Crystal record: PrFe6Sn6 (Cmcm)

The starting structure is that of YFe6Ge6 (Cmcm), with Y replaced by Pr, and Ge replaced by Sn.

VASP relaxed the atoms and the lattice in PBE, with PBE PAW potentials (Fe_pv, Sn_d, Pr_3), a 520 eV cutoff, Gaussian smearing of 0.1 eV and 3×3×5 k-points along the computed cell's own vectors. The spins are collinear and spin–orbit coupling is left out, so no moment has an orbital part. An atom's moment is the part within a sphere round it, so the atoms' moments needn't add up to the cell's. In a test, such moments on V to Ni lay typically 0.2 to 0.4 μB from measured ordered moments. In a test, a search of spin orders like the one below ended with antiparallel spins for three in four known antiferromagnets, and with parallel ones for seven in eight ferromagnets.

Computing times, on virtual CPUs of a shared Intel Xeon server
Method | k-points | Work | Runs | Total CPU time
PBE (VASP) | 3×3×5 | 1 cell of 26 atoms, relaxed | 4 | 7.1 h
A total includes any relaxation, mostly from another method's geometry, and further runs for band edges, spin states, other properties or references, whose cells and meshes can differ.

The 4f electrons of Pr are frozen in the core, as in Pr³⁺, so no computed moment includes theirs. By Hund's rules the free ion has 3.2 μB, from spin and orbit together, and a crystal's field can lower that. The PBE formation energy is against the pure elements, each relaxed by the same method, and has no fitted corrections. In a test on known compounds, such values lay typically 0.05 eV per atom from measured enthalpies, and over 0.18 in one case of ten. It doesn't show whether the crystal is stable against other compounds.

Net spin moment of the 26-atom cell, without the 4f electrons of Pr: PBE gives 26.61 μB
Formation energy: PBE gives −0.092 eV/atom
Volume: PBE gives 17.93 Å³ per atom

In PBE the state given has parallel spins, and no gap or one of under 0.1 eV. Its spins started with sizes of 3 μB on Fe. The crystal was first relaxed from a start with parallel spins, and two other patterns of signs were then tried at that geometry. The first state is the one given. The nearest other had antiparallel spins that don't cancel, with a net moment of 21.72 μB for this cell, and lay 41 meV per atom of Fe above it. An order that wasn't tried may lie lower. The relaxation kept the symmetry of the atoms and their starting spins. Any distortions of under 0.02 Å were then averaged out.

The crystal is orthorhombic, Cmcm (No. 63), with a = 9.042 Å, b = 18.881 Å, c = 5.463 Å. These and the sites are of the conventional cell, and the computed one has 26 atoms.

Element | Site | Position | Spin moment in PBE, without the 4f electrons of Pr (μB)
Fe | 8d | 1/4, 1/4, 0 | 2.38
Fe | 8e | 0.2472, 0, 0 | 2.34
Fe | 8g | 0.2474, 0.1249, 1/4 | 2.37
Sn | 4c | 0, 0.0419, 1/4 | −0.08
Sn | 4c | 0, 0.5399, 1/4 | −0.07
Sn | 4c | 0, 0.2129, 1/4 | −0.07
Sn | 4c | 0, 0.7030, 1/4 | −0.07
Sn | 8g | 0.1609, 0.3759, 1/4 | −0.09
Pr | 4c | 0, 0.1285, 3/4 | −0.08